Relaxed structures from a DFT study of Sb on Mg's site in MgO (Fm-3m)

They can include metastable forms and reference structures, such as a clean host or a free molecule. Learned potentials proposed many of the starting structures, and made any amorphous part.

A periodic cell (Mg38O39Sb, charge +3), relaxed in DD-RSH-CAM:
78
Lattice="-6.306 4.204 6.306 -6.306 -6.306 4.204 6.306 4.204 6.306" pbc="T T T"
O 0.001 0.001 1.961
O -2.089 -2.089 2.084
Mg -2.173 0 2.167
Mg -4.131 -4.137 4.197
O -4.218 -2.104 4.198
Mg -2.101 -2.096 4.197
Mg -4.203 0.001 4.207
O -2.087 0 4.2
O -4.215 2.113 4.214
Mg -2.099 2.101 4.203
O 0.001 2.083 4.198
Mg 2.101 2.101 4.203
Mg 0.001 0.008 4.274
O -4.215 -4.219 6.287
O -6.305 -2.119 6.283
Mg -4.203 -2.107 6.294
O -2.087 -2.105 6.301
Mg -6.305 -0.077 6.311
O -4.217 -0.001 6.303
Mg -2.101 -0.009 6.304
O 0.001 -0.02 6.316
Mg -4.131 2.031 6.304
O -2.101 2.112 6.305
Mg 0.001 2.105 6.299
O 2.103 2.112 6.305
O -6.306 2.236 6.305
Mg -6.305 -4.141 6.369
Mg -2.173 -2.106 8.334
Mg 0.001 0.066 8.338
O -8.407 -2.108 8.415
Mg -6.305 -2.101 8.408
O -4.203 -2.108 8.415
Mg -8.405 -0.005 8.404
O -6.305 0 8.386
Mg -4.205 -0.005 8.404
O -2.089 -0.017 8.417
O -4.215 2.115 8.39
Mg -2.098 2.104 8.403
O 0.001 2.098 8.421
Mg 2.101 2.104 8.403
O -2.101 4.206 8.392
Mg 0.001 4.199 8.399
O 2.103 4.206 8.392
Mg -6.305 2.032 8.469
Mg -4.131 4.205 8.473
Mg 0.001 6.239 10.438
O -10.642 -2.104 10.505
Mg -8.328 -2.104 10.506
O -6.304 -2.104 10.506
Mg -4.28 -2.104 10.506
O -1.965 -2.104 10.505
O 0.001 -0.139 10.502
O -8.407 -0.014 10.502
Mg -6.305 -0.006 10.508
O -4.203 -0.014 10.502
Mg -2.173 0.068 10.503
O -6.305 2.119 10.492
Mg -4.203 2.108 10.503
O -2.087 2.1 10.504
Mg 0.001 2.174 10.496
O -4.217 4.204 10.505
Mg -2.101 4.205 10.513
O 0.001 4.216 10.524
O -2.089 6.317 10.52
Mg -6.305 2.091 12.534
Mg -8.405 -0.003 12.604
O -6.305 0.016 12.61
Mg -4.205 -0.003 12.604
O -2.089 -0.015 12.593
O -4.217 2.099 12.608
Mg -2.101 2.097 12.6
Mg -4.203 4.195 12.61
O -2.087 4.202 12.609
Mg -2.173 6.235 12.61
Sb 0.002 8.406 12.608
Mg -4.131 2.098 14.64
O -4.215 4.187 14.723
O -6.305 2.097 14.847

A periodic cell (Mg38O39Sb, charge +2, net moment 1 μB), relaxed in DD-RSH-CAM:
78
Lattice="-6.306 4.204 6.306 -6.306 -6.306 4.204 6.306 4.204 6.306" pbc="T T T"
O -2.092 -2.093 2.089
O 0.001 -0.003 2.094
Mg -2.168 0 2.161
Mg -4.135 -4.141 4.198
O -4.205 -2.1 4.197
Mg -2.098 -2.097 4.203
Mg -4.207 -0.005 4.206
O -2.099 0 4.203
O -4.212 2.11 4.21
Mg -2.096 2.1 4.205
O 0.001 2.096 4.203
Mg 2.098 2.101 4.205
Mg 0.001 0.004 4.251
O -4.212 -4.216 6.291
O -6.305 -2.112 6.296
Mg -4.207 -2.101 6.295
O -2.099 -2.106 6.298
Mg -6.305 -0.054 6.308
O -4.205 -0.006 6.304
Mg -2.097 -0.009 6.298
O 0.001 -0.008 6.308
Mg -4.135 2.035 6.303
O -6.305 2.103 6.302
O -2.096 2.101 6.306
Mg 0.001 2.108 6.295
O 2.098 2.101 6.306
O 4.209 4.202 6.302
Mg -6.305 -4.145 6.367
Mg -2.167 -2.106 8.34
Mg 0.001 0.063 8.342
O -8.402 -2.108 8.405
Mg -6.304 -2.098 8.411
O -4.207 -2.108 8.404
Mg -8.402 -0.007 8.404
O -6.305 -0.005 8.399
Mg -4.208 -0.008 8.404
O -2.093 -0.012 8.412
O -4.211 2.111 8.394
Mg -2.096 2.106 8.403
O 0.001 2.103 8.408
Mg 2.098 2.106 8.403
O -2.096 4.206 8.402
Mg 0.001 4.196 8.396
O 2.098 4.207 8.403
Mg -6.305 2.034 8.465
Mg -4.135 4.204 8.469
Mg 0.001 6.244 10.44
O -10.514 -2.104 10.506
Mg -8.354 -2.104 10.506
O -6.305 -2.104 10.506
Mg -4.255 -2.104 10.506
Sb -0.003 -2.103 10.504
O -8.402 -0.003 10.501
Mg -6.304 -0.01 10.511
O -4.207 -0.003 10.502
O 0.002 -0.004 10.506
Mg -2.168 0.062 10.503
O -6.305 2.106 10.499
Mg -4.207 2.107 10.508
O -2.099 2.103 10.503
Mg 0.001 2.152 10.499
O -4.205 4.205 10.51
Mg -2.097 4.198 10.512
O 0.001 4.21 10.511
O -2.093 6.313 10.516
Mg -8.402 -0.002 12.602
O -6.305 0.002 12.604
Mg -4.208 -0.002 12.602
O -2.093 -0.011 12.597
Mg -6.305 2.094 12.557
O -4.204 2.098 12.603
Mg -2.097 2.104 12.601
Mg -4.206 4.195 12.605
O -2.099 4.199 12.61
Mg -2.168 6.24 12.61
Mg -4.136 2.098 14.645
O -6.304 2.101 14.713
O -4.212 4.192 14.719

A periodic cell (Mg38O39Sb, charge +1), relaxed in DD-RSH-CAM:
78
Lattice="-6.306 4.204 6.306 -6.306 -6.306 4.204 6.306 4.204 6.306" pbc="T T T"
O -2.095 -2.095 2.091
Mg -2.161 0.001 2.155
O 0 -0.002 2.21
Mg -4.143 -4.149 4.196
O -4.193 -2.093 4.194
Mg -2.098 -2.095 4.203
Mg -4.206 -0.006 4.209
O -2.111 0.003 4.211
Mg 0.001 0.007 4.244
O -4.208 2.106 4.208
Mg -2.094 2.101 4.207
O 0.001 2.112 4.209
Mg 2.096 2.101 4.206
O -4.209 -4.213 6.293
O -6.305 -2.097 6.306
Mg -4.206 -2.1 6.293
O -2.111 -2.109 6.29
Mg -6.305 -0.045 6.31
O -4.193 -0.013 6.307
Mg -2.098 -0.011 6.298
O 0.001 0.001 6.296
O -6.305 1.989 6.303
Mg -4.143 2.044 6.305
O -2.088 2.089 6.306
Mg 0.001 2.105 6.295
O 2.09 2.089 6.306
Mg 2.056 4.202 6.302
O 4.093 4.201 6.301
Mg -6.305 -4.149 6.356
Mg -2.161 -2.107 8.347
Mg 0.001 0.054 8.348
O -8.394 -2.108 8.393
Mg -6.305 -2.097 8.408
O -4.216 -2.108 8.393
Mg -8.4 -0.008 8.405
O -6.305 -0.011 8.416
Mg -4.21 -0.009 8.405
O -2.096 -0.01 8.41
O -4.207 2.109 8.398
Mg -2.094 2.107 8.403
O 0.001 2.109 8.392
Mg 2.097 2.107 8.403
O -2.088 4.206 8.414
Mg 0.001 4.195 8.398
O 2.09 4.207 8.414
Mg -6.304 2.045 8.46
Mg -4.143 4.205 8.46
Mg 0.001 6.248 10.45
O -10.395 -2.104 10.505
Mg -8.359 -2.104 10.506
O -6.305 -2.104 10.505
O -8.394 0.009 10.501
Mg -6.305 -0.007 10.512
O -4.215 0.009 10.501
Mg -2.159 0.056 10.502
O 0 0.112 10.503
O -6.305 2.097 10.512
Mg -4.206 2.109 10.509
O -2.112 2.112 10.5
Mg 0.001 2.144 10.497
O -4.193 4.207 10.516
Mg -2.098 4.199 10.514
O 0.002 4.197 10.501
O -2.096 6.31 10.514
Mg -8.4 -0.003 12.6
O -6.305 -0.014 12.599
Mg -4.209 -0.003 12.601
O -2.096 -0.009 12.599
Mg -6.305 2.091 12.563
O -4.193 2.095 12.597
Mg -2.097 2.104 12.599
Mg -4.206 4.193 12.604
O -2.111 4.191 12.613
Mg -2.161 6.247 12.611
Sb 0.001 8.405 12.607
O -6.305 2.099 14.598
Mg -4.143 2.097 14.654
O -4.209 4.193 14.716

A periodic cell (Mg38O39Sb, net moment 1 μB), relaxed in DD-RSH-CAM:
78
Lattice="-6.306 4.204 6.306 -6.306 -6.306 4.204 6.306 4.204 6.306" pbc="T T T"
O -2.105 -2.102 2.107
Mg -2.155 0.008 2.159
O -0.052 -0.085 2.279
Sb -6.284 -6.282 4.225
Mg -4.187 -4.171 4.197
O -4.191 -2.09 4.203
Mg -2.101 -2.096 4.212
Mg -4.203 0.001 4.222
O -2.119 0.006 4.229
O -4.201 2.101 4.204
Mg -2.09 2.106 4.214
O 0.007 2.118 4.207
Mg 2.102 2.111 4.219
Mg -0.003 0.008 4.255
Mg -6.309 -4.168 6.319
O -4.208 -4.212 6.298
O -6.297 -2.098 6.314
Mg -4.194 -2.103 6.301
O -2.102 -2.111 6.305
Mg -6.289 -0.07 6.334
O -4.167 -0.038 6.317
Mg -2.092 -0.011 6.308
O 0.012 0.026 6.289
Mg -4.141 2.033 6.318
O -2.066 2.079 6.311
Mg 0.01 2.113 6.3
O 2.107 2.105 6.313
O -4.017 4.11 6.254
Mg -2.043 4.198 6.304
O -6.211 1.864 6.396
O -8.377 -2.102 8.388
Mg -6.298 -2.102 8.412
O -4.208 -2.107 8.403
Mg -2.126 -2.086 8.391
Mg -8.397 -0.003 8.416
Mg -4.204 -0.005 8.416
O -2.112 0.005 8.399
Mg 0 0.076 8.358
O -4.186 2.111 8.426
Mg -2.091 2.119 8.411
O 0.006 2.149 8.373
Mg 2.102 2.117 8.41
Mg -4.161 4.203 8.444
O -2.086 4.223 8.425
Mg 0.004 4.217 8.417
O 2.083 4.216 8.439
O -6.3 -0.034 8.453
Mg -6.297 2.037 8.465
O -0.099 0.25 10.418
O -6.3 -2.096 10.516
Mg -4.249 -2.085 10.524
O -8.401 0.009 10.515
Mg -6.305 0.001 10.528
O -4.229 0.035 10.517
Mg -2.159 0.079 10.507
O -6.306 2.087 10.539
Mg -4.204 2.125 10.519
O -2.13 2.153 10.51
Mg -0.007 2.184 10.491
O -4.192 4.227 10.523
Mg -2.098 4.219 10.529
O 0.002 4.21 10.512
O -2.082 6.33 10.534
Mg 0.016 6.288 10.517
O -2.273 -2.004 10.569
Mg -8.393 0.006 12.612
O -6.301 -0.004 12.621
Mg -4.205 0.007 12.615
O -2.093 0.012 12.623
Mg -6.292 2.105 12.575
O -4.176 2.108 12.6
Mg -2.093 2.113 12.605
Mg -4.191 4.211 12.616
O -2.104 4.202 12.625
Mg -2.098 6.291 12.633
O -6.246 2.193 14.554
Mg -4.141 2.104 14.667
O -4.191 4.215 14.723

A periodic cell (Mg38O39Sb, charge -1), relaxed in DD-RSH-CAM:
78
Lattice="-6.306 4.204 6.306 -6.306 -6.306 4.204 6.306 4.204 6.306" pbc="T T T"
O -2.138 -2.138 2.107
Mg -2.178 -0.011 2.118
O -0.186 -0.178 2.345
O -4.203 -2.103 4.209
Mg -2.088 -2.079 4.197
Mg -4.222 -0.006 4.21
O -2.148 0.002 4.239
O -4.207 2.069 4.169
Mg -2.112 2.098 4.205
O 0.011 2.118 4.212
Mg -4.096 -4.12 4.257
Mg -0.019 0.001 4.261
Mg 2.148 2.147 4.256
Sb -6.023 -6.005 4.477
O -3.945 4.004 6.12
O -6.289 -2.105 6.298
Mg -4.151 -2.082 6.342
O -2.081 -2.084 6.287
Mg -6.305 -0.071 6.314
O -4.187 -0.038 6.311
Mg -2.107 -0.013 6.307
O 0.015 0.024 6.272
Mg -4.188 2.029 6.297
O -2.055 2.059 6.302
Mg 0.005 2.098 6.3
O 2.088 2.089 6.311
Mg -2.032 4.178 6.284
Mg 2.035 4.209 6.316
Mg -6.255 -4.118 6.4
O -4.072 -4.102 6.434
O -6.261 1.846 6.356
Mg -0.019 0.016 8.327
O -8.36 -2.106 8.359
Mg -6.301 -2.091 8.413
O -4.227 -2.08 8.424
Mg -8.413 -0.013 8.398
O -6.309 -0.034 8.446
Mg -4.211 -0.007 8.411
O -2.151 0.002 8.369
Mg -6.318 2.038 8.42
O -4.2 2.129 8.412
Mg -2.1 2.101 8.403
O -0.001 2.147 8.356
Mg 2.09 2.093 8.396
O -2.084 4.228 8.422
Mg -0.004 4.218 8.425
O 2.062 4.197 8.437
Mg -2.041 -2.075 8.476
Mg -4.102 4.266 8.497
O -0.237 0.247 10.289
O -6.31 -2.1 10.508
O -8.39 0.003 10.52
Mg -6.309 0.004 10.52
O -4.244 0.038 10.515
Mg -2.191 0.021 10.492
O -6.304 2.074 10.54
Mg -4.208 2.124 10.502
O -2.149 2.16 10.5
Mg -0.027 2.154 10.469
O -4.194 4.237 10.522
Mg -2.082 4.229 10.547
O -0.006 4.182 10.505
O -2.349 -2.056 10.559
O -2.048 6.339 10.569
Mg 0.025 6.36 10.585
O -6.302 -0.019 12.603
Mg -4.221 -0.006 12.613
O -2.09 0.002 12.616
Mg -6.294 2.096 12.558
O -4.173 2.102 12.577
Mg -2.104 2.093 12.589
Mg -4.183 4.214 12.611
O -2.113 4.182 12.62
Mg -2.035 6.362 12.643
Mg -8.353 0.043 12.658
O -6.259 2.147 14.48
Mg -4.184 2.086 14.644
O -4.201 4.202 14.733

A periodic cell (Mg38O39Sb, atomic moments summing to 0.6 μB), relaxed in r2SCAN:
78
Lattice="-6.306 4.204 6.306 -6.306 -6.306 4.204 6.306 4.204 6.306" pbc="T T T"
Sb -0.02 -0.02 0.022
O -2.1 -2.096 2.096
Mg -2.116 0.003 2.125
O 0.091 0.085 2.339
Mg -4.191 -4.197 4.218
O -4.207 -2.103 4.196
Mg -2.114 -2.099 4.2
Mg -4.204 -0.007 4.21
O -2.111 -0.001 4.215
O -4.203 2.099 4.205
Mg -2.103 2.099 4.217
O -0.006 2.131 4.249
Mg 2.092 2.1 4.221
Mg 0.006 0.017 4.286
O -6.247 1.908 6.226
O -4.198 -4.201 6.311
O -6.318 -2.09 6.331
Mg -4.213 -2.11 6.295
O -2.134 -2.114 6.271
Mg -6.302 -0.06 6.316
O -4.186 -0.03 6.312
Mg -2.101 -0.02 6.309
O -0.001 -0.007 6.316
Mg -4.152 2.043 6.313
O -2.08 2.07 6.316
Mg -0.002 2.091 6.321
O 2.088 2.087 6.324
Mg -2.048 4.189 6.321
O -0.006 4.198 6.312
Mg -6.308 -4.157 6.375
O -4.018 4.139 6.397
Mg -2.163 -2.112 8.347
O -8.412 -2.109 8.411
Mg -6.317 -2.099 8.418
O -4.241 -2.107 8.386
Mg -8.41 -0.013 8.417
O -6.314 -0.005 8.423
Mg -4.216 -0.009 8.413
O -2.106 -0.001 8.409
Mg -0.014 -0.009 8.401
Mg -6.305 2.092 8.432
O -4.213 2.093 8.418
Mg -2.101 2.099 8.415
O -0.004 2.095 8.405
Mg 2.088 2.1 8.414
O -2.076 4.198 8.441
Mg -0.001 4.189 8.411
O 2.094 4.199 8.417
Mg -4.149 4.204 8.48
O -2.304 -2.043 10.423
Mg -4.272 -2.099 10.506
O -8.406 0.002 10.506
Mg -6.316 -0.001 10.508
O -4.238 0.021 10.511
Mg -2.165 0.048 10.513
O -6.317 2.099 10.511
Mg -4.215 2.11 10.518
O -2.131 2.119 10.516
Mg -0.015 2.147 10.512
Mg -2.103 4.2 10.534
O 0 4.179 10.496
O -2.116 6.294 10.518
Mg -0.008 6.251 10.452
O -0.065 0.177 10.595
O -4.181 4.205 10.559
Mg -6.321 2.075 12.543
Mg -8.409 -0.009 12.607
O -6.311 -0.04 12.58
Mg -4.214 -0.007 12.61
O -2.113 -0.01 12.621
O -4.205 2.09 12.611
Mg -2.116 2.097 12.619
Mg -4.205 4.188 12.629
O -2.111 4.193 12.634
Mg -2.131 6.282 12.613
O -6.395 2.017 14.492
Mg -4.209 2.084 14.708
O -4.222 4.182 14.736
